Computed properties of Ce2Li2O2TeS (Imma)

Ce2Li2O2TeS was derived from CeCuOTe (P4/nmm) by replacing 50% of the Te by S in an ordered pattern, then replacing Cu by Li.

How was it computed?
VASP relaxed the cell in PBEsol, with PBE PAW potentials (Li_sv, O, S, Te, Ce), a 520 eV cutoff, Gaussian smearing of 0.1 eV. That geometry also served for the hybrid HSE06 (VASP). A copy was also relaxed with the machine-learned potential MACE-MPA-0.

Computing times, on virtual CPUs of a shared Intel Xeon server
Method | k-points | One run
PBEsol (VASP) | 6×6×6 | 9 min on 16 CPUs
r2SCAN (VASP) | 6×6×6 | 41 min on 16 CPUs
r2SCAN+SOC (VASP) | 6×6×6 | 99 min on 16 CPUs
HSE06 (VASP) | 3×3×3 | 54 min on 16 CPUs
HSEsol (VASP) | 3×3×3 | 57 min on 16 CPUs
MACE-MPA-0 | n/a | under 1 s on 1 CPU
One run is the wall time to compute the 16-atom cell from scratch, at fixed geometry with those k-points, plus any analysis of its bands, orbitals and charges, which differs between methods.

Spin-orbit coupling is left out of the properties listed below, though the crystal holds Te. The formation energy's elemental references include the S8 molecule. The spins were started parallel, and another order may lie lower.

Where are the atoms?
data_Ce2Li2O2TeS
_symmetry_space_group_name_H-M 'Imma'
_symmetry_Int_Tables_number 74
_cell_length_a 5.643
_cell_length_b 5.672
_cell_length_c 18.044
_cell_angle_alpha 90
_cell_angle_beta 90
_cell_angle_gamma 90
loop_
_atom_site_label
_atom_site_fract_x
_atom_site_fract_y
_atom_site_fract_z
O1 0.2514 0 0
Li1 0.25 0.0279 0.25
S1 0 0.25 0.3373
Te1 0 0.75 0.1606
Ce1 0 0.25 0.5665
Ce2 0 0.25 0.0658

What is known of its stability?
At 0 K, MACE-MPA-0 finds no imaginary vibration in a supercell of 64 atoms.

What does the calculation predict?
Band gap (eV): PBEsol gives 0.00, HSE06 gives 2.35
Formation energy (eV/atom): PBEsol gives −2.240, MACE-MPA-0 gives −2.305
Spin moment per atom (μB): PBEsol gives 0.25, HSE06 gives 0.25
Volume per atom (Å³): PBEsol gives 18.05, MACE-MPA-0 gives 18.85

It has no band gap in PBEsol.